Relaxed structures: LaFeAl2O6

The amount of F in LaFeAl2O6 was varied, by putting it in place of one O atom (site 1 of 2) in cells of 40 and 10 atoms. In each cell the atoms and the lattice relaxed.

LaFeAl2O6 (R3), spin-polarized, not the ground state, relaxed in PBEsol:
{"group": "R3", "cell": {"a": 5.162, "c": 13.261}, "sites": [["Al", "3a", 0, 0, 0.487], ["Al", "3a", 0, 0, 0.9807], ["Fe", "3a", 0, 0, 0.275], ["La", "3a", 0, 0, 0.737], ["O", "9b", 0.0009, 0.6194, 0.2312], ["O", "9b", 0.1221, 0.347, 0.0576]]}

LaFeAl2O6 (R3), spin-polarized, not the ground state, relaxed in HSE06:
{"group": "R3", "cell": {"a": 5.165, "c": 13.287}, "sites": [["Al", "3a", 0, 0, 0.0195], ["Al", "3a", 0, 0, 0.5122], ["Fe", "3a", 0, 0, 0.7225], ["La", "3a", 0, 0, 0.2614], ["O", "9b", 0.0145, 0.4549, 0.2767], ["O", "9b", 0.048, 0.7133, 0.1027]]}

F substituting for O (site 1 of 2) in LaFeAl2O6 (R3), 4.17% F, spin-polarized, not the ground state, relaxed in r2SCAN:
40
Lattice="-5.1823 -2.9899 4.3947 -5.2115 2.9899 -4.4286 -0.0146 -6.0154 -4.4357" pbc="T T T"
Al -5.251 -3.027 -8.615
Al -7.81 -4.535 -6.492
Al -2.616 -4.522 -6.48
Al -5.218 -0.029 -6.485
La -5.215 -3.045 -5.422
O -6.418 -5.04 -5.264
O -3.729 -5.449 -5.202
O -1.245 -5.011 -5.208
O -2.877 -3.074 -5.203
O -6.315 -0.99 -5.186
O -3.825 -0.5 -5.215
O -5.486 1.412 -5.185
O -8.037 -3.093 -5.085
Al -5.215 -6.01 -4.206
Al -2.609 -1.512 -4.198
Al -7.855 -1.446 -4.245
Fe -7.894 -4.68 -3.712
Fe -2.614 -4.497 -3.683
Fe -5.215 -0.021 -3.68
O -6.806 -6.277 -3.112
O -1.641 -6.246 -3.079
O -9.875 -4.519 -3.11
O -4.642 -4.467 -3.1
O -1.607 -2.771 -3.079
O -4.22 -1.73 -3.079
O -7.219 -0.02 -3.101
O -4.197 1.729 -3.083
F -6.708 -2.655 -3.009
Al -5.104 -3.004 -2.002
La -5.187 -6.018 -0.971
La -2.586 -1.46 -0.953
La -7.807 -1.492 -0.928
O -6.303 -3.95 -0.83
O -3.786 -3.474 -0.816
O -5.455 -1.577 -0.761
O -8.947 0.529 -0.827
Fe -5.208 -2.984 0.771
O -4.177 -4.728 1.33
O -7.201 -2.994 1.319
O -4.178 -1.235 1.355

F substituting for O (site 1 of 2) in LaFeAl2O6 (R3), 4.17% F, spin-polarized, not the ground state, relaxed in PBEsol:
40
Lattice="-5.1737 -2.9847 4.385 -5.196 2.9769 -4.4161 -0.0179 -6.0022 -4.428" pbc="T T T"
Al -5.247 -3.036 -8.594
Al -7.793 -4.529 -6.487
Al -2.614 -4.516 -6.461
Al -5.203 -0.031 -6.462
La -5.193 -3.044 -5.407
O -3.724 -5.443 -5.197
O -6.414 -5.027 -5.246
O -1.233 -5 -5.212
O -2.869 -3.07 -5.196
O -6.298 -1.007 -5.183
O -5.475 1.402 -5.177
O -8.028 -3.107 -5.068
Al -5.202 -5.999 -4.19
Al -7.831 -1.451 -4.224
Al -2.603 -1.513 -4.183
Fe -7.899 -4.689 -3.725
Fe -2.612 -4.49 -3.659
Fe -5.203 -0.028 -3.659
O -6.808 -6.247 -3.112
O -1.639 -6.222 -3.073
O -9.83 -4.518 -3.11
O -4.64 -4.465 -3.095
O -1.597 -2.761 -3.076
O -4.206 -1.729 -3.074
O -7.199 -0.025 -3.091
O -4.189 1.728 -3.074
F -6.706 -2.651 -3.005
Al -5.093 -3.001 -2
La -5.19 -6.002 -0.96
La -7.787 -1.507 -0.913
La -2.583 -1.462 -0.95
O -6.289 -3.94 -0.83
O -8.981 -3.49 -0.83
O -3.773 -3.469 -0.82
O -5.445 -1.575 -0.759
O -8.919 0.513 -0.821
Fe -5.201 -2.987 0.779
O -4.17 -4.711 1.329
O -7.184 -2.989 1.313
O -4.179 -1.233 1.358

F substituting for O (site 1 of 2) in LaFeAl2O6 (R3), 4.17% F, spin-polarized, not the ground state, relaxed in HSE06:
40
Lattice="-5.1678 -2.98 4.3941 -5.2086 2.9954 -4.4313 -0.007 -6.0009 -4.43" pbc="T T T"
Al -5.232 -2.993 -8.61
Al -7.793 -4.515 -6.475
Al -2.597 -4.502 -6.484
Al -5.22 -0.023 -6.494
La -5.215 -3.03 -5.441
O -6.378 -5.019 -5.282
O -3.705 -5.435 -5.19
O -1.246 -4.987 -5.19
O -2.883 -3.06 -5.201
O -6.3 -0.974 -5.174
O -3.817 -0.472 -5.199
O -5.487 1.42 -5.179
O -8.027 -3.054 -5.105
Al -5.206 -5.988 -4.207
Al -2.606 -1.503 -4.195
Al -7.845 -1.43 -4.247
Fe -7.854 -4.658 -3.673
Fe -2.604 -4.483 -3.701
Fe -5.21 -0.008 -3.701
O -6.754 -6.277 -3.097
O -1.645 -6.234 -3.083
O -9.893 -4.495 -3.094
O -4.599 -4.45 -3.09
O -1.627 -2.778 -3.07
O -4.214 -1.702 -3.074
O -7.202 -0.011 -3.104
O -4.186 1.716 -3.088
F -6.693 -2.634 -2.994
Al -5.09 -2.984 -2.011
La -5.155 -6.008 -0.972
La -7.804 -1.45 -0.933
La -2.573 -1.447 -0.944
O -6.268 -3.943 -0.813
O -3.788 -3.439 -0.79
O -5.457 -1.572 -0.761
O -8.947 0.541 -0.845
Fe -5.194 -2.962 0.743
O -4.183 -4.704 1.327
O -7.149 -2.989 1.324
O -4.175 -1.26 1.337

F substituting for O (site 1 of 2) in LaFeAl2O6 (R3), 16.7% F, spin-polarized, not the ground state, relaxed in r2SCAN:
10
Lattice="2.6308 4.5656 0.1013 -5.2727 0.005 -0.0956 0.086 -2.9931 4.3492" pbc="T T T"
Al -0.077 0.065 0.153
Fe -2.781 1.343 0.791
O -1.604 -0.263 1.278
O 0.418 1.578 1.299
F -4.099 -0.98 1.379
Al -2.473 -1.516 2.375
O -1.058 -2.029 3.378
La 0.079 0.054 3.5
O -1.061 2.09 3.578
O -2.753 -0.069 3.737

F substituting for O (site 1 of 2) in LaFeAl2O6 (R3), 16.7% F, spin-polarized, not the ground state, relaxed in PBEsol:
10
Lattice="2.6281 4.551 0.1079 -5.2607 0.0011 -0.0999 0.0872 -2.9779 4.3418" pbc="T T T"
Al -0.072 0.063 0.165
Fe -2.783 1.328 0.772
O -1.615 -0.245 1.268
O 0.428 1.579 1.295
F -4.111 -0.975 1.38
Al -2.464 -1.505 2.371
O -1.039 -2.016 3.362
La 0.091 0.053 3.509
O -1.046 2.078 3.577
O -2.745 -0.076 3.737

F substituting for O (site 1 of 2) in LaFeAl2O6 (R3), 16.7% F, spin-polarized, not the ground state, relaxed in HSE06:
10
Lattice="2.6289 4.5591 0.094 -5.275 0.0087 -0.0946 0.0873 -2.9965 4.3472" pbc="T T T"
Al -0.08 0.068 0.147
Fe -2.79 1.347 0.797
O -1.605 -0.27 1.27
O 0.415 1.568 1.3
F -4.099 -0.988 1.383
Al -2.471 -1.514 2.377
O -1.052 -2.019 3.377
La 0.084 0.053 3.491
O -1.057 2.075 3.575
O -2.765 -0.067 3.722
